Relaxed structures: CaWO4

In CaWO4, one W atom in 4 was replaced by V, Nb or Mo. All runs used one cell of 24 atoms, in which the atoms and the lattice relaxed.

CaWO4 (C2/c), relaxed in optPBE-vdW (VASP):
{"group": "C2/c", "cell": {"a": 7.499, "b": 11.512, "c": 5.303, "beta": 134.98}, "sites": [["Ca", "4e", 0, 0.375, 0.25], ["O", "8f", 0.1521, 0.2107, 0.6588], ["O", "8f", 0.2434, 0.0392, 0.1459], ["W", "4e", 0, 0.1249, 0.75]]}

V substituting for W in CaWO4 (C2/c), 1 in 4, spin-polarized, relaxed in r2SCAN (VASP):
24
Lattice="-5.7072 -0.002 3.6977 5.7072 -0.002 3.6977 0 7.3865 -0.004" pbc="T T T"
O -0.425 6.128 0.536
W 1.424 0.927 0.943
O -0.502 3.081 1.35
O 0.483 0.546 2.419
O 3.302 5.001 2.433
O -2.372 1.353 2.464
V -1.436 2.768 2.772
Ca 4.257 2.768 2.772
Ca -1.407 6.462 2.77
O 3.302 0.535 3.111
O -2.372 4.184 3.08
O 0.483 4.991 3.125
O -0.502 2.456 4.194
O 2.365 3.132 4.244
O -3.273 6.862 4.272
Ca 1.429 0.943 4.637
Ca -4.278 4.592 4.604
W 1.424 4.61 4.6
O -3.343 2.403 4.997
O 2.434 6.059 4.965
O -0.425 6.795 5.004
O 0.421 4.27 6.061
W -1.414 6.46 6.468
O 0.421 1.263 6.878

V substituting for W in CaWO4 (C2/c), 1 in 4, spin-polarized, relaxed in PBEsol (Quantum ESPRESSO):
24
Lattice="-5.6307 0.0061 3.6627 5.6307 0.0061 3.6627 0 7.3578 0.0122" pbc="T T T"
O -0.41 6.112 0.553
O -0.472 3.046 1.343
O 0.463 0.55 2.389
O 3.241 4.969 2.433
O -2.384 1.35 2.483
V -1.428 2.764 2.752
Ca 4.223 2.764 2.752
Ca -1.4 6.443 2.758
W 4.222 6.443 2.758
O -2.384 4.178 3.021
O 3.241 0.558 3.07
O 0.463 4.978 3.115
O -0.472 2.481 4.16
O 2.352 3.114 4.209
O -3.21 6.821 4.268
W -4.208 0.931 4.586
Ca 1.405 0.96 4.588
Ca -4.226 4.574 4.578
W 1.423 4.603 4.58
O 2.421 6.071 4.91
O -3.278 2.42 4.957
O -0.41 6.774 4.963
O 0.413 4.283 6.037
O 0.413 1.257 6.791

V substituting for W in CaWO4 (C2/c), 1 in 4, spin-polarized, relaxed in optPBE-vdW (VASP):
24
Lattice="-5.7727 -0.0002 3.726 5.7727 -0.0002 3.726 0 7.4543 -0.0003" pbc="T T T"
O -0.437 6.17 0.54
W 1.444 0.938 0.946
O -0.506 3.116 1.366
O 0.492 0.538 2.429
O 3.345 5.048 2.439
O -2.403 1.368 2.477
V -1.453 2.795 2.794
Ca 4.315 2.795 2.794
Ca -1.429 6.522 2.794
O 3.345 0.542 3.15
O -2.403 4.222 3.112
O 0.492 5.052 3.159
O -0.506 2.474 4.223
O 2.391 3.163 4.264
O -3.317 6.927 4.3
Ca -4.329 4.63 4.644
W 1.444 4.653 4.643
Ca 1.443 0.96 4.67
O 2.456 6.117 5.015
O -0.437 6.875 5.048
O -3.381 2.427 5.051
O 0.435 4.301 6.115
W -1.435 6.522 6.52
O 0.435 1.289 6.926

Nb substituting for W in CaWO4 (C2/c), 1 in 4, spin-polarized, relaxed in r2SCAN (VASP):
24
Lattice="-5.6415 -0.0006 3.7236 5.6415 -0.0006 3.7236 0 7.4473 -0.0011" pbc="T T T"
O -0.443 6.194 0.544
O -0.382 3.08 1.256
O 0.427 0.645 2.401
O -2.424 1.258 2.509
O 3.243 5.038 2.473
Nb -1.409 2.792 2.792
Ca -1.437 6.516 2.792
W 4.219 6.516 2.792
O 3.243 0.547 3.111
O -2.424 4.327 3.075
O 0.427 4.939 3.183
O -0.382 2.504 4.329
O 2.423 3.164 4.358
O -3.267 6.906 4.372
W -4.225 0.953 4.649
Ca -4.227 4.647 4.636
Ca 1.415 0.937 4.673
W 1.417 4.631 4.659
O 2.375 6.125 4.935
O -3.219 2.42 4.95
O -0.443 6.838 5.04
O 0.42 4.357 6.129
Ca -1.389 2.792 6.516
O 0.42 1.227 6.903

Nb substituting for W in CaWO4 (C2/c), 1 in 4, spin-polarized, relaxed in PBEsol (Quantum ESPRESSO):
24
Lattice="-5.5761 -0.0005 3.6996 5.5761 -0.0005 3.6996 0 7.3951 -0.001" pbc="T T T"
O -0.431 6.153 0.553
O -0.35 3.034 1.241
O 0.408 0.641 2.401
O -2.408 1.24 2.507
O 3.192 4.99 2.456
Nb -1.382 2.773 2.774
Ca -1.426 6.47 2.774
W 4.168 6.47 2.774
O -2.408 4.306 3.042
O 3.192 0.555 3.092
O 0.408 4.905 3.147
O -0.35 2.511 4.308
O 2.412 3.13 4.336
O -3.221 6.855 4.357
Ca 1.396 0.935 4.643
W -4.185 0.955 4.621
Ca -4.18 4.61 4.605
W 1.392 4.59 4.627
O -3.164 2.415 4.912
O 2.355 6.085 4.89
O -0.431 6.788 4.995
O 0.399 4.344 6.107
Ca -1.364 2.772 6.474
O 0.399 1.201 6.84

Nb substituting for W in CaWO4 (C2/c), 1 in 4, spin-polarized, relaxed in optPBE-vdW (VASP):
24
Lattice="-5.7193 -0.0016 3.7568 5.7193 -0.0016 3.7568 0 7.5056 -0.0033" pbc="T T T"
O -0.454 6.23 0.546
W 1.431 0.961 0.939
O -0.396 3.125 1.268
O 0.44 0.63 2.426
O -2.445 1.272 2.507
O 3.295 5.079 2.481
Nb -1.421 2.813 2.816
Ca -1.46 6.566 2.815
W 4.281 6.566 2.815
O -2.445 4.355 3.126
O 3.295 0.548 3.152
O 0.44 4.997 3.206
O -0.396 2.502 4.365
O 2.445 3.19 4.375
O -3.319 6.964 4.391
Ca 1.433 0.947 4.717
Ca -4.286 4.678 4.673
W 1.431 4.666 4.694
O -3.275 2.435 5.014
O 2.401 6.167 4.995
O -0.454 6.902 5.084
O 0.433 4.374 6.18
Ca -1.406 2.812 6.573
O 0.433 1.249 6.966

Mo substituting for W in CaWO4 (C2/c), 1 in 4, relaxed in r2SCAN (VASP):
24
Lattice="-5.6838 0.0016 3.7122 5.6838 0.0016 3.7122 0 7.432 0.0031" pbc="T T T"
O -0.437 6.177 0.544
Ca 1.42 4.643 0.932
O -0.455 3.11 1.328
O 0.446 0.597 2.4
O -2.396 1.328 2.466
O 3.283 5.031 2.462
Mo -1.426 2.788 2.785
Ca 4.257 2.788 2.785
Ca -1.414 6.504 2.787
W 4.262 6.504 2.787
O 3.283 0.546 3.109
O -2.396 4.248 3.105
O 0.446 4.98 3.17
O -0.455 2.467 4.243
O 2.393 3.171 4.31
O -3.275 6.891 4.316
W -4.259 0.93 4.642
Ca 1.42 0.933 4.638
W 1.424 4.648 4.641
O -3.291 2.407 4.973
O 2.409 6.119 4.97
O -0.437 6.831 5.03
O 0.44 4.319 6.111
O 0.44 1.261 6.884

Mo substituting for W in CaWO4 (C2/c), 1 in 4, relaxed in PBEsol (Quantum ESPRESSO):
24
Lattice="-5.6246 -0.0001 3.6901 5.6246 -0.0001 3.6901 0 7.3802 -0.0002" pbc="T T T"
O -0.418 6.143 0.55
W 1.406 0.919 0.924
Ca 1.406 4.61 0.926
O -0.439 3.079 1.309
O 0.43 0.596 2.399
O -2.382 1.309 2.457
O 3.239 4.984 2.452
Mo -1.41 2.768 2.768
Ca 4.212 2.768 2.768
Ca -1.399 6.458 2.767
O 3.239 0.551 3.083
O -2.382 4.226 3.078
O 0.43 4.939 3.136
O -0.439 2.456 4.226
O 2.376 3.137 4.287
O -3.228 6.83 4.293
Ca 1.406 0.925 4.609
W 1.406 4.616 4.611
O -3.248 2.397 4.938
O 2.397 6.085 4.932
O -0.418 6.772 4.985
O 0.422 4.294 6.084
W -1.402 6.458 6.458
O 0.422 1.24 6.831

Mo substituting for W in CaWO4 (C2/c), 1 in 4, relaxed in optPBE-vdW (VASP):
24
Lattice="-5.7602 -0.0002 3.7458 5.7602 -0.0002 3.7458 0 7.4918 -0.0005" pbc="T T T"
O -0.448 6.211 0.545
W 1.439 0.935 0.938
Ca 1.44 4.68 0.939
O -0.467 3.149 1.341
O 0.459 0.583 2.421
O -2.419 1.342 2.47
O 3.336 5.073 2.464
Mo -1.443 2.809 2.809
Ca 4.313 2.809 2.809
Ca -1.433 6.555 2.809
O -2.419 4.277 3.149
O 3.336 0.545 3.154
O 0.459 5.035 3.197
O -0.467 2.47 4.278
O 2.416 3.198 4.33
O -3.327 6.948 4.334
Ca 1.44 0.938 4.679
W 1.439 4.684 4.681
O -3.344 2.42 5.034
O 2.433 6.162 5.03
O -0.448 6.899 5.073
O 0.451 4.336 6.163
W -1.436 6.555 6.555
O 0.451 1.282 6.947
